Crystal record: Y2ZrO5 (Cmcm)

Y2ZrO5 was built from Y2TiO5 (Cmcm; itself made from Y2HfO5 by substitution) by replacing Ti by Zr.

Method
The geometry is from PBE (VASP, 520 eV cutoff) under symmetry constraints. Single-point runs followed with the hybrid B3LYP (VASP). Values from the machine-learned potential MACE-MPA-0 follow a separate relaxation.

Computing times, on virtual CPUs of a shared server
Method | k-points | One run
PBE (VASP) | 6×6×2 | 4.1 min on 4 CPUs
mBJ (VASP) | 6×6×2 | 5 min on 8 CPUs
B3LYP (VASP) | 4×4×1 | 9.6 min on 12 CPUs
MACE-MPA-0 | n/a | under 1 s on 1 CPU
One run is the wall time to compute the 16-atom cell from scratch, at fixed geometry with those k-points, plus any analysis of its bands, orbitals and charges, which differs between methods.

In PBE, the valence edge lies off the points of symmetry and was only roughly located, which at times puts the hole mass 10% or more off.

Structure
The crystal is orthorhombic (Cmcm). Its primitive cell in extended XYZ format, in Å:
16
Lattice="2.0634 -5.6183 0 2.0634 5.6183 0 0 0 10.9415" pbc="T T T"
O 2.063 -5.075 1.3
O 2.063 -2.339 4.533
O 2.063 -5.075 4.171
O 2.063 -2.339 0.938
O 2.063 -2.674 8.206
O 2.063 5.075 6.771
O 2.063 2.674 2.735
O 2.063 2.339 6.409
O 2.063 5.075 9.641
O 2.063 2.339 10.004
Zr 2.063 -3.631 2.735
Zr 2.063 3.631 8.206
Y 2.063 -4.046 6.188
Y 2.063 -4.046 10.224
Y 2.063 4.046 0.718
Y 2.063 4.046 4.753

Properties
Property | Method and value
Band gap (eV) | PBE gives 4.37, B3LYP gives 6.21
Formation energy (eV/atom) | PBE gives −3.558, MACE-MPA-0 gives −3.651
Volume per atom (Å³) | PBE gives 15.86, MACE-MPA-0 gives 16.11
Bulk modulus (GPa) | MACE-MPA-0 gives 138
Harmonic-mean electron mass (m_e) | PBE gives 0.543
Harmonic-mean hole mass (m_e) | PBE gives 1.70

In PBE the gap is indirect; the valence edge is mainly O p.

Stability
At 0 K, MACE-MPA-0 finds no imaginary vibration in a supercell of 64 atoms.